Crystal record: ErFe6Al6 (Immm)

The starting structure is Materials Project mp-1225092.

VASP relaxed the atoms and the lattice in PBE, with PBE PAW potentials (Al, Fe_pv, Er_3), a 520 eV cutoff, Gaussian smearing of 0.1 eV and 6×6×6 k-points along the computed cell's own vectors. The spins are collinear and spin–orbit coupling is left out, so no moment has an orbital part. An atom's moment is the part within a sphere round it, so the atoms' moments needn't add up to the cell's. In a test, such moments on V to Ni lay typically 0.2 to 0.4 μB from measured ordered moments. In a test, a search of spin orders like the one below ended with antiparallel spins for three in four known antiferromagnets, and with parallel ones for seven in eight ferromagnets.

Computing times, on virtual CPUs of a shared server
Method | k-points | Work | Runs | Total CPU time
PBE (VASP) | 6×6×6 | 1 cell of 13 atoms, relaxed | 6 | 3.3 h
A total includes any relaxation, mostly from another method's geometry, and further runs for band edges, spin states, other properties or references, whose cells and meshes can differ.

The 4f electrons of Er are frozen in the core, as in Er³⁺, so no computed moment includes theirs. By Hund's rules the free ion has 9 μB, from spin and orbit together, and a crystal's field can lower that. The PBE formation energy is against the pure elements, each relaxed by the same method, and has no fitted corrections. In a test on known compounds, such values lay typically 0.05 eV per atom from measured enthalpies, and over 0.18 in one case of ten. It doesn't show whether the crystal is stable against other compounds.

The crystal is orthorhombic, Immm (No. 71), with a = 4.980 Å, b = 8.483 Å, c = 8.615 Å. These and the sites are of the conventional cell, and the computed one has 13 atoms.

Element | Site | Position | Spin moment in PBE, without the 4f electrons of Er (μB)
Al | 4i | 0, 0, 0.3460 | −0.04
Al | 4g | 0, 0.3366, 0 | −0.03
Al | 4j | 1/2, 0, 0.1907 | −0.04
Fe | 8k | 1/4, 1/4, 1/4 | 1.77
Fe | 4h | 1/2, 0.2402, 0 | 1.85
Er | 2a | 0, 0, 0 | −0.25

Property | Method and value
Net spin moment of the 13-atom cell, without the 4f electrons of Er | PBE gives 9.98 μB
Formation energy | PBE gives −0.389 eV/atom
Volume | PBE gives 14.00 Å³ per atom

In PBE the state given has parallel spins, and no gap or one of under 0.1 eV. Its spins started with sizes of 3 μB on Fe. The crystal was first relaxed from a start with parallel spins, and two other patterns of signs were then tried at that geometry. The first state is the one given. The nearest other had antiparallel spins that cancel, and lay 16 meV per atom of Fe above it. An order that wasn't tried may lie lower. The relaxation kept the symmetry of the atoms and their starting spins. Any distortions of under 0.02 Å were then averaged out.